Relaxed structures: Co2Pt

One point defect at a time was put into Co2Pt: Co vacancy; Pt-on-Co antisite; C interstitial. The perfect cell has 27 atoms. Its lattice was held, and the atoms relaxed.

Co2Pt (I4/mmm), spin-polarized, relaxed in PBEsol:
{"group": "I4/mmm", "cell": {"a": 2.631, "c": 10.516}, "sites": [["Co", "4e", 0, 0, 0.323], ["Pt", "2a", 0, 0, 0]]}

A neutral Co vacancy in Co2Pt (I4/mmm), 27-atom cell, spin-polarized, relaxed in PBEsol:
{"group": "I4mm", "cell": {"a": 7.892, "c": 10.516}, "sites": [["Co", "2a", 0, 0, 0.9945], ["Co", "8c", 0.1626, 0.1626, 0.8412], ["Co", "8c", 0.1703, 0.1703, 0.486], ["Co", "8d", 0, 0.3265, 0.9918], ["Co", "8d", 0, 0.3424, 0.3449], ["Pt", "2a", 0, 0, 0.6572], ["Pt", "8c", 0.1658, 0.1658, 0.1732], ["Pt", "8d", 0, 0.3331, 0.6641]]}

A neutral Pt-on-Co antisite in Co2Pt (I4/mmm), 27-atom cell, spin-polarized, relaxed in PBEsol:
{"group": "I4mm", "cell": {"a": 7.892, "c": 10.516}, "sites": [["Co", "2a", 0, 0, 0.9892], ["Co", "8c", 0.1635, 0.1635, 0.8409], ["Co", "8c", 0.1775, 0.1775, 0.4921], ["Co", "8d", 0, 0.3304, 0.9895], ["Co", "8d", 0, 0.3374, 0.3451], ["Pt", "2a", 0, 0, 0.3521], ["Pt", "2a", 0, 0, 0.6608], ["Pt", "8c", 0.1673, 0.1673, 0.1657], ["Pt", "8d", 0, 0.3339, 0.6661]]}

A neutral C interstitial in Co2Pt (I4/mmm), 27-atom cell, spin-polarized, relaxed in PBEsol:
{"group": "I4mm", "cell": {"a": 7.892, "c": 10.516}, "sites": [["C", "2a", 0, 0, 0.1555], ["Co", "2a", 0, 0, 0.6454], ["Co", "2a", 0, 0, 0.987], ["Co", "8c", 0.1688, 0.1688, 0.152], ["Co", "8c", 0.171, 0.171, 0.5059], ["Co", "8d", 0, 0.3352, 0.0029], ["Co", "8d", 0, 0.3354, 0.6497], ["Pt", "2a", 0, 0, 0.346], ["Pt", "8c", 0.1675, 0.1675, 0.8237], ["Pt", "8d", 0, 0.335, 0.3297]]}
